Relaxed structures: Li2SrTa2O7

In Li2SrTa2O7, one O atom in 14 (5-fold site) was replaced by F or S. All runs used one cell of 24 atoms, in which the atoms and the lattice relaxed.

Li2SrTa2O7 (I4/mmm), relaxed in r2SCAN:
{"group": "I4/mmm", "cell": {"a": 3.948, "c": 18.172}, "sites": [["Li", "4d", 0, 0.5, 0.25], ["O", "2b", 0, 0, 0.5], ["O", "4e", 0, 0, 0.2816], ["O", "8g", 0, 0.5, 0.1047], ["Sr", "2a", 0, 0, 0], ["Ta", "4e", 0, 0, 0.3847]]}

F substituting for O (5-fold site) in Li2SrTa2O7 (I4/mmm), 1 in 14, spin-polarized, relaxed in r2SCAN:
24
Lattice="-3.9702 3.9702 0 -3.9687 -3.9687 0 1.9844 1.9844 8.9376" pbc="T T T"
Sr -3.969 0.001 0.052
Sr 0 0 0.05
O -3.959 -1.985 1.863
O -5.955 0.011 1.863
O -1.984 -0.009 1.863
O -3.979 1.986 1.863
Ta -1.985 1.985 2.079
Ta -1.984 -1.984 2.155
O -1.984 -1.984 4.009
O -1.985 1.985 3.958
Li -3.987 -1.909 4.533
Li -5.879 -0.017 4.533
Li -2.06 0.019 4.533
Li -3.951 1.91 4.533
F 0 0 4.903
O -3.969 0.001 4.959
Ta -3.969 0.001 6.852
O -1.969 0.001 6.955
Ta 0 0 7.024
O -3.969 2.001 6.955
O -0.001 1.969 6.955
O -2.001 3.969 6.955
O -3.969 0.001 8.896
O 0 0 8.908

F substituting for O (5-fold site) in Li2SrTa2O7 (I4/mmm), 1 in 14, spin-polarized, relaxed in PBEsol:
24
Lattice="-3.9632 3.9632 0 -3.9617 -3.9617 0 1.9808 1.9808 8.9397" pbc="T T T"
Sr -3.962 0.001 0.056
Sr 0 0 0.054
O -3.953 -1.981 1.85
O -5.944 0.01 1.85
O -1.981 -0.009 1.85
O -3.972 1.983 1.85
Ta -1.981 -1.981 2.141
Ta -1.982 1.982 2.065
O -1.981 -1.981 4.002
O -1.982 1.982 3.951
Li -3.98 -1.903 4.525
Li -5.866 -0.016 4.525
Li -2.059 0.018 4.525
Li -3.945 1.904 4.525
F 0 0 4.918
O -3.962 0.001 4.967
Ta -3.962 0.001 6.865
O -1.967 0.001 6.974
Ta 0 0 7.036
O -3.962 1.996 6.974
O -0.001 1.967 6.974
O -1.996 3.962 6.974
O -3.962 0.001 8.901
O 0 0 8.921

S substituting for O (5-fold site) in Li2SrTa2O7 (I4/mmm), 1 in 14, relaxed in r2SCAN:
24
Lattice="-3.9498 3.9498 0 -3.9459 -3.9459 0 1.973 1.973 9.7607" pbc="T T T"
O -1.973 -1.973 0.048
Sr -3.948 0.002 0.046
Sr 0 0 0.048
O -1.975 1.975 0.051
O -3.938 -1.963 1.952
O -5.913 0.012 1.952
O -1.983 -0.008 1.952
O -3.958 1.967 1.952
Ta -1.975 1.975 2.116
Ta -1.973 -1.973 2.189
O -1.973 -1.973 4.048
O -1.975 1.975 4.003
Li -3.966 -1.809 4.707
Li -5.759 -0.016 4.707
Li -2.137 0.02 4.707
Li -3.93 1.813 4.707
S 0 0 5.475
O -3.948 0.002 5.721
Ta -3.948 0.002 7.642
Ta 0 0 7.809
O -1.987 0.001 7.944
O -3.949 1.963 7.944
O -0.001 1.987 7.944
O -1.963 3.949 7.944

S substituting for O (5-fold site) in Li2SrTa2O7 (I4/mmm), 1 in 14, relaxed in PBEsol:
24
Lattice="-3.9458 3.9458 0 -3.9419 -3.9419 0 1.971 1.971 9.7101" pbc="T T T"
Sr -3.944 0.002 0.044
Sr 0 0 0.046
O -1.973 1.973 0.046
O -1.971 -1.971 0.054
O -3.935 -1.961 1.938
O -5.907 0.011 1.938
O -1.981 -0.007 1.938
O -3.953 1.965 1.938
Ta -1.973 1.973 2.103
Ta -1.971 -1.971 2.174
O -1.971 -1.971 4.04
O -1.973 1.973 3.993
Li -3.96 -1.806 4.683
Li -5.752 -0.015 4.683
Li -2.136 0.018 4.683
Li -3.927 1.81 4.683
S 0 0 5.439
O -3.944 0.002 5.685
Ta -3.944 0.002 7.608
Ta 0 0 7.767
O -1.984 0.001 7.906
O -3.945 1.962 7.906
O -0.001 1.984 7.906
O -1.962 3.945 7.906
